Relaxed structures: Pb7S3Se3Te

One point defect at a time was put into Pb7S3Se3Te: Se vacancy (site 2 of 3); Te-on-Pb antisite (site 3 of 7). The perfect cell has 42 atoms. Its lattice was held, and the atoms relaxed.

Pb7S3Se3Te (Cm), relaxed in HSE06:
{"group": "Cm", "cell": {"a": 7.509, "b": 4.335, "c": 24.917, "beta": 95.76}, "sites": [["Pb", "2a", 0.003, 0, 0.0091], ["Pb", "2a", 0.0675, 0.5, 0.7023], ["Pb", "2a", 0.1443, 0, 0.433], ["Pb", "2a", 0.2177, 0.5, 0.1534], ["Pb", "2a", 0.2823, 0, 0.8467], ["Pb", "2a", 0.356, 0.5, 0.5677], ["Pb", "2a", 0.4292, 0, 0.2878], ["S", "2a", 0.0001, 0.5, 0.5003], ["S", "2a", 0.0735, 0, 0.2204], ["S", "2a", 0.2117, 0, 0.6353], ["Se", "2a", 0.2868, 0.5, 0.3603], ["Se", "2a", 0.3603, 0, 0.0808], ["Se", "2a", 0.425, 0.5, 0.775], ["Te", "2a", 0.1426, 0.5, 0.9279]]}

A neutral Se vacancy (site 2 of 3) in Pb7S3Se3Te (Cm), 42-atom cell, relaxed in HSE06:
41
Lattice="0 7.5085 0 -6.5026 3.7543 0 -2.1675 1.2514 24.7912" pbc="T T T"
Te -4.334 2.503 1.798
Te -6.505 6.258 1.754
Te -2.167 6.256 1.798
Pb -2.177 1.268 3.814
Pb -4.309 4.99 3.813
Pb -6.522 8.759 3.814
Se -2.173 3.757 5.516
Se -4.329 7.513 5.619
Se -6.503 11.255 5.619
Pb -6.485 6.247 7.409
Pb -2.167 6.278 7.403
Pb -4.353 10.001 7.403
S -4.46 5.078 9.067
S -2.162 8.623 9.065
S -6.381 8.823 9.065
Pb -6.503 3.756 10.748
Pb -2.167 3.754 10.723
Pb -4.337 7.508 10.748
S -4.197 2.582 12.384
S -2.167 6.098 12.384
S -6.644 6.339 12.381
Pb -2.169 1.615 14.095
Pb -4.018 4.823 14.095
Pb -6.818 8.579 14.095
Se -6.501 3.755 15.879
Se -4.335 7.506 15.879
Pb -6.378 6.185 17.588
Pb -2.166 6.402 17.589
Pb -4.46 9.938 17.589
S -4.474 5.086 19.28
S -2.167 8.599 19.285
S -6.363 8.84 19.285
Pb -6.502 3.754 20.942
Pb -4.335 7.508 20.942
Pb -2.168 3.754 21.051
Se -4.277 2.534 22.774
Se -2.166 6.191 22.774
Se -6.562 6.292 22.772
Pb -2.168 1.256 24.568
Pb -4.333 5.004 24.575
Pb -6.507 8.758 24.568

A neutral Se vacancy (site 2 of 3) in Pb7S3Se3Te (Cm), 42-atom cell, relaxed in PBEsol (doubtful: it relaxed to a cell whose proportions differ from the given one's by over 8%):
41
Lattice="0 7.426 0 -6.4311 3.713 0 -2.1437 1.2377 24.4972" pbc="T T T"
Te -6.43 6.188 1.747
Te -2.143 6.189 1.75
Te -4.288 9.901 1.75
Pb -2.143 1.239 3.771
Pb -4.289 4.952 3.772
Pb -6.432 8.662 3.771
Se -2.147 3.715 5.538
Se -4.283 7.428 5.541
Se -6.431 11.134 5.541
Pb -4.289 2.476 7.342
Pb -6.429 6.187 7.342
Pb -2.145 6.19 7.342
S -2.142 1.241 8.992
S -4.29 4.952 8.994
S -6.433 8.66 8.992
Pb -6.43 3.715 10.656
Pb -2.141 3.712 10.651
Pb -4.288 7.425 10.656
S -6.404 6.173 12.33
S -2.145 6.221 12.324
S -4.317 9.886 12.324
Pb -2.145 1.314 13.961
Pb -4.216 4.909 13.965
Pb -6.498 8.627 13.961
Se -6.429 3.717 15.661
Se -4.289 7.422 15.661
Pb -4.236 2.503 17.37
Pb -2.143 6.13 17.37
Pb -6.486 6.22 17.367
S -4.32 4.969 18.993
S -2.141 8.626 19.002
S -6.397 8.681 19.002
Pb -6.431 3.714 20.671
Pb -2.146 3.714 20.669
Pb -4.288 7.425 20.671
Se -4.282 2.477 22.454
Se -6.434 6.19 22.45
Se -2.143 6.183 22.454
Pb -4.291 4.953 24.236
Pb -6.428 8.665 24.239
Pb -2.144 8.66 24.239

A neutral Se vacancy (site 2 of 3) in Pb7S3Se3Te (Cm), 42-atom cell, relaxed in r2SCAN:
41
Lattice="0 7.5208 0 -6.5132 3.7604 0 -2.1711 1.2535 24.8032" pbc="T T T"
Te -6.515 6.268 1.749
Te -4.341 2.507 1.792
Te -2.171 6.266 1.792
Pb -2.179 1.267 3.828
Pb -4.321 5.002 3.828
Pb -6.529 8.775 3.828
Se -2.176 3.763 5.533
Se -4.336 7.525 5.625
Se -6.514 11.274 5.625
Pb -6.501 6.26 7.432
Pb -2.172 6.282 7.426
Pb -4.356 10.022 7.426
S -4.459 5.081 9.078
S -2.165 8.649 9.076
S -6.402 8.832 9.076
Pb -2.171 3.76 10.73
Pb -6.515 3.763 10.782
Pb -4.345 7.521 10.782
S -4.218 2.579 12.4
S -2.171 6.124 12.4
S -6.642 6.342 12.396
Pb -2.172 1.602 14.119
Pb -4.034 4.836 14.123
Pb -6.816 8.601 14.119
Se -6.511 3.761 15.869
Se -4.342 7.519 15.869
Pb -6.409 6.207 17.586
Pb -2.169 6.387 17.586
Pb -4.445 9.966 17.586
S -4.479 5.093 19.265
S -2.17 8.616 19.27
S -6.375 8.853 19.27
Pb -6.512 3.76 20.947
Pb -4.342 7.52 20.947
Pb -2.17 3.76 21.033
Se -4.285 2.538 22.762
Se -2.169 6.203 22.762
Se -6.571 6.301 22.76
Pb -2.172 1.255 24.575
Pb -4.342 5.014 24.58
Pb -6.515 8.774 24.575

A neutral Te-on-Pb antisite (site 3 of 7) in Pb7S3Se3Te (Cm), 42-atom cell, relaxed in HSE06:
42
Lattice="0 7.5085 0 -6.5026 3.7543 0 -2.1675 1.2514 24.7912" pbc="T T T"
Te -4.34 2.579 1.745
Te -2.165 6.332 1.743
Te -6.501 6.355 1.823
Pb -2.161 1.275 3.853
Pb -4.348 5.028 3.855
Pb -6.507 8.764 3.89
Se -6.502 3.779 5.549
Se -2.163 3.758 5.544
Se -4.339 7.521 5.548
Pb -6.523 6.194 7.436
Pb -2.177 6.214 7.442
Pb -4.334 9.949 7.443
S -4.333 4.951 9.009
S -6.5 8.714 9.009
S -2.174 8.688 8.966
Pb -2.187 3.671 10.778
Pb -4.355 7.393 10.767
Pb -6.513 11.143 10.768
S -2.17 6.063 12.296
S -6.458 6.165 12.362
S -4.387 9.918 12.356
Pb -4.381 4.93 14.111
Pb -2.182 8.596 14.08
Pb -6.487 8.678 14.109
Se -2.174 3.423 15.692
Se -4.352 7.421 15.857
Se -6.498 11.175 15.858
Pb -4.256 2.508 17.575
Pb -6.604 6.261 17.578
Te -2.177 6.123 17.849
S -4.063 5.123 19.125
S -6.786 8.881 19.12
S -2.169 1.65 19.543
Pb -6.632 3.924 21.024
Pb -4.214 7.675 21.026
Pb -2.17 3.836 21.111
Se -2.17 6.579 22.726
Se -4.42 2.591 22.77
Se -6.419 6.346 22.773
Pb -2.171 1.389 24.614
Pb -4.369 5.056 24.644
Pb -6.472 8.811 24.645

A neutral Te-on-Pb antisite (site 3 of 7) in Pb7S3Se3Te (Cm), 42-atom cell, relaxed in PBEsol (doubtful: it relaxed to a cell whose proportions differ from the given one's by over 8%):
42
Lattice="0 7.426 0 -6.4311 3.713 0 -2.1437 1.2377 24.4972" pbc="T T T"
Te -4.293 2.538 1.745
Te -2.15 6.25 1.747
Te -6.436 6.266 1.796
Pb -2.146 1.27 3.768
Pb -4.294 4.981 3.77
Pb -6.438 8.694 3.786
Se -6.437 3.718 5.533
Se -2.148 3.717 5.52
Se -4.29 7.427 5.53
Pb -6.446 6.166 7.318
Pb -2.149 6.175 7.319
Pb -4.288 9.879 7.319
S -2.15 8.587 8.928
S -4.312 4.897 8.966
S -6.412 8.608 8.966
Pb -2.152 3.633 10.607
Pb -4.314 7.378 10.606
Pb -6.42 11.093 10.607
S -2.147 5.946 12.28
S -6.386 6.11 12.253
S -4.341 9.829 12.25
Pb -4.261 4.864 13.92
Pb -6.47 8.577 13.919
Pb -2.152 8.562 13.86
Se -2.146 3.434 15.534
Se -4.165 7.298 15.792
Se -6.564 11.01 15.788
Pb -4.23 2.474 17.439
Pb -6.5 6.186 17.441
Te -2.149 6.146 17.477
S -4.118 5.076 18.962
S -6.611 8.787 18.96
S -2.154 1.547 19.261
Pb -6.496 3.813 20.688
Pb -4.234 7.526 20.69
Pb -2.147 3.821 20.784
Se -4.354 2.559 22.494
Se -6.379 6.267 22.498
Se -2.15 6.424 22.478
Pb -2.15 1.358 24.262
Pb -4.3 5.01 24.267
Pb -6.427 8.724 24.268

A neutral Te-on-Pb antisite (site 3 of 7) in Pb7S3Se3Te (Cm), 42-atom cell, relaxed in r2SCAN:
42
Lattice="0 7.5208 0 -6.5132 3.7604 0 -2.1711 1.2535 24.8032" pbc="T T T"
Te -4.346 2.584 1.744
Te -2.168 6.343 1.744
Te -6.511 6.364 1.827
Pb -2.166 1.277 3.851
Pb -4.354 5.035 3.853
Pb -6.518 8.781 3.888
Se -6.514 3.781 5.565
Se -2.165 3.763 5.558
Se -4.344 7.528 5.565
Pb -6.534 6.208 7.44
Pb -2.182 6.228 7.445
Pb -4.343 9.97 7.446
S -4.345 4.955 9.029
S -6.499 8.72 9.03
S -2.177 8.696 8.983
Pb -2.192 3.671 10.78
Pb -4.372 7.423 10.77
Pb -6.518 11.178 10.772
S -2.165 6.047 12.332
S -6.465 6.175 12.373
S -4.396 9.937 12.366
Pb -4.372 4.938 14.119
Pb -2.187 8.609 14.076
Pb -6.52 8.693 14.114
Se -2.176 3.423 15.693
Se -4.329 7.424 15.889
Se -6.531 11.187 15.882
Pb -4.268 2.508 17.598
Pb -6.616 6.271 17.602
Te -2.186 6.151 17.829
S -4.088 5.137 19.148
S -6.777 8.9 19.143
S -2.174 1.661 19.543
Pb -6.631 3.918 21.005
Pb -4.237 7.678 21.007
Pb -2.172 3.858 21.117
Se -2.174 6.594 22.726
Se -4.431 2.599 22.772
Se -6.425 6.359 22.775
Pb -2.175 1.392 24.611
Pb -4.373 5.064 24.636
Pb -6.485 8.826 24.637
